Relaxed structures: Ge2MnTe4

Biaxial strain was applied to Ge2MnTe4 in the (0001) plane. Positive strain is tensile. Indices refer to the conventional cell of the ordered crystal (R-3m). The atoms and the rest of the lattice relaxed, so that the only stress is the imposed one.

Ge2MnTe4 (R-3m), spin-polarized, relaxed in rev-vdW-DF2 (VASP):
{"group": "R-3m", "cell": {"a": 3.971, "c": 41.538}, "sites": [["Ge", "6c", 0, 0, 0.2425], ["Mn", "3a", 0, 0, 0], ["Te", "6c", 0, 0, 0.1278], ["Te", "6c", 0, 0, 0.3686]]}

Ge2MnTe4 (R-3m), +0.5% biaxial strain in the (0001) plane, spin-polarized, relaxed in r2SCAN+rVV10 (VASP):
{"group": "R-3m", "cell": {"a": 4.017, "c": 41.19}, "sites": [["Ge", "6c", 0, 0, 0.2431], ["Mn", "3a", 0, 0, 0], ["Te", "6c", 0, 0, 0.1266], ["Te", "6c", 0, 0, 0.3703]]}

Ge2MnTe4 (R-3m), +0.5% biaxial strain in the (0001) plane, spin-polarized, relaxed in rev-vdW-DF2 (VASP):
{"group": "R-3m", "cell": {"a": 3.991, "c": 41.374}, "sites": [["Ge", "6c", 0, 0, 0.2426], ["Mn", "3a", 0, 0, 0], ["Te", "6c", 0, 0, 0.1278], ["Te", "6c", 0, 0, 0.3687]]}

Ge2MnTe4 (R-3m), +1% biaxial strain in the (0001) plane, spin-polarized, relaxed in r2SCAN+rVV10 (VASP):
{"group": "R-3m", "cell": {"a": 4.037, "c": 41.031}, "sites": [["Ge", "6c", 0, 0, 0.2431], ["Mn", "3a", 0, 0, 0], ["Te", "6c", 0, 0, 0.1266], ["Te", "6c", 0, 0, 0.3702]]}

Ge2MnTe4 (R-3m), +1% biaxial strain in the (0001) plane, spin-polarized, relaxed in rev-vdW-DF2 (VASP):
{"group": "R-3m", "cell": {"a": 4.011, "c": 41.207}, "sites": [["Ge", "6c", 0, 0, 0.2426], ["Mn", "3a", 0, 0, 0], ["Te", "6c", 0, 0, 0.1277], ["Te", "6c", 0, 0, 0.3688]]}

Ge2MnTe4 (R-3m), +1.5% biaxial strain in the (0001) plane, spin-polarized, relaxed in r2SCAN+rVV10 (VASP):
{"group": "R-3m", "cell": {"a": 4.057, "c": 40.864}, "sites": [["Ge", "6c", 0, 0, 0.243], ["Mn", "3a", 0, 0, 0], ["Te", "6c", 0, 0, 0.1266], ["Te", "6c", 0, 0, 0.3702]]}

Ge2MnTe4 (R-3m), +1.5% biaxial strain in the (0001) plane, spin-polarized, relaxed in rev-vdW-DF2 (VASP):
{"group": "R-3m", "cell": {"a": 4.031, "c": 41.047}, "sites": [["Ge", "6c", 0, 0, 0.2426], ["Mn", "3a", 0, 0, 0], ["Te", "6c", 0, 0, 0.1277], ["Te", "6c", 0, 0, 0.3688]]}

Ge2MnTe4 (R-3m), +1.5% biaxial strain in the (0001) plane, other dimensions held, spin-polarized, relaxed in r2SCAN+rVV10 (VASP):
{"group": "R-3m", "cell": {"a": 4.057, "c": 41.338}, "sites": [["Ge", "6c", 0, 0, 0.2436], ["Mn", "3a", 0, 0, 0], ["Te", "6c", 0, 0, 0.1257], ["Te", "6c", 0, 0, 0.3698]]}

Ge2MnTe4 (R-3m), +1.5% biaxial strain in the (0001) plane, other dimensions held, spin-polarized, relaxed in rev-vdW-DF2 (VASP):
{"group": "R-3m", "cell": {"a": 4.031, "c": 41.538}, "sites": [["Ge", "6c", 0, 0, 0.2428], ["Mn", "3a", 0, 0, 0], ["Te", "6c", 0, 0, 0.1272], ["Te", "6c", 0, 0, 0.3685]]}
